Computed properties of ZrVTe4 (P2/m)

The starting structure is a calculated one, made by putting other elements into a structure from the Materials Project or the Crystallography Open Database and relaxing it with the learned potential PET-OMat.

How was it computed?
The geometry is from r2SCAN+D3(BJ) (our DFT code, 500 eV cutoff) under symmetry constraints. Single-point runs followed with the hybrid HSE06+D3(BJ) (our DFT code). Values from rVV10 (our DFT code) follow a separate relaxation.

Computing times, on virtual CPUs of a shared AMD EPYC server
Method | k-points | One run
r2SCAN+D3(BJ) (our DFT code) | 5×9×6 | 2.3 min on 1 CPU
r2SCAN+D3(BJ) (VASP) | 5×9×6 | not given
rVV10 (our DFT code) | 5×9×6 | 80 s on 1 CPU
TM (VASP) | 5×9×6 | not given
r2SCAN+rVV10 (our DFT code) | 5×9×6 | 1.8 min on 2 CPUs
HSE06+D3(BJ) (our DFT code) | 5×9×6 | 3.4 min on 12 CPUs
PBEsol+DMFT (w2dynamics) | 10×6×6 | not given
One run is the wall time to compute the 6-atom cell from scratch, at fixed geometry with those k-points, plus any analysis of its bands, orbitals and charges, which differs between methods. DMFT's k-points and times are for primitive cells, which can have fewer atoms, and one run covers its bands and all the iterations of its loop.

r2SCAN+D3(BJ) tends to overstate a metal's moments. HSE06+D3(BJ) tends to make a metal's bands too wide and its moments too large, so a GGA is often nearer to measurement. Bulk ZrVTe4 was computed with parallel spins. At its relaxed geometry under rVV10, the lower of two antiparallel starts ends about 25 meV per magnetic atom higher, and no other order was tried.

Where are the atoms?
The crystal is monoclinic (P2/m). Its primitive cell in extended XYZ format, in Å:
6
Lattice="6.6852 0 -0.006 0 3.8098 0 -0.014 0 6.5967" pbc="T T T"
V 3.343 1.905 -0.003
Zr 0 0 0
Te 2.308 0 4.903
Te 4.363 0 1.688
Te 1.184 1.905 1.782
Te 5.487 1.905 4.809

What does the calculation predict?
Formation energy (eV/atom): r2SCAN+D3(BJ) gives −0.721, rVV10 gives −0.518
Spin moment per atom (μB): r2SCAN+D3(BJ) gives 0.24, HSE06+D3(BJ) gives 0.26, rVV10 gives 0.23
Volume per atom (Å³): r2SCAN+D3(BJ) gives 28.00, rVV10 gives 28.92
Bulk modulus (GPa): rVV10 gives 33

It has no band gap in r2SCAN+D3(BJ), and the states at the Fermi level are mainly Te p and V d. It has none in HSE06+D3(BJ) either. Dynamical mean-field theory (PBEsol+DMFT in w2dynamics; U = 4.9 eV and J = 0.64 eV on V d; a static U of 2 eV on Te p) describes the paramagnet at 600 K. Such results depend on U and J, and some true Mott insulators stay metals. The paramagnet is a metal whose quasiparticles are damped, so its mass enhancement is rough. It has a mass enhancement of 2.5 and unscreened d moments of up to 1.5 μB.

What is known of its stability?
At 0 K, rVV10 finds no imaginary vibration at the zone centre.